Relaxed structures: HgAl2Se4

In HgAl2Se4, every Hg atom was replaced by Zn or Cd. Each began in the structure of HgAl2Se4, and the atoms and the lattice relaxed within its symmetry.

HgAl2Se4 (Fd-3m), relaxed in PBE (VASP):
{"group": "Fd-3m", "origin": 2, "cell": {"a": 11.0}, "sites": [["Al", "16d", 0, 0, 0.5], ["Hg", "8a", 0.125, 0.125, 0.125], ["Se", "32e", 0.0147, 0.0147, 0.7353]]}

HgAl2Se4 (Fd-3m), relaxed in r2SCAN (VASP):
{"group": "Fd-3m", "origin": 2, "cell": {"a": 10.892}, "sites": [["Al", "16d", 0, 0, 0.5], ["Hg", "8a", 0.125, 0.125, 0.125], ["Se", "32e", 0.0144, 0.0144, 0.7356]]}

CdAl2Se4 (Fd-3m), relaxed in PBE (VASP):
{"group": "Fd-3m", "origin": 2, "cell": {"a": 10.964}, "sites": [["Al", "16c", 0, 0, 0], ["Cd", "8b", 0.125, 0.125, 0.625], ["Se", "32e", 0.014, 0.014, 0.236]]}

CdAl2Se4 (Fd-3m), relaxed in r2SCAN (VASP):
{"group": "Fd-3m", "origin": 2, "cell": {"a": 10.865}, "sites": [["Al", "16d", 0, 0, 0.5], ["Cd", "8a", 0.125, 0.125, 0.125], ["Se", "32e", 0.0137, 0.0137, 0.7363]]}
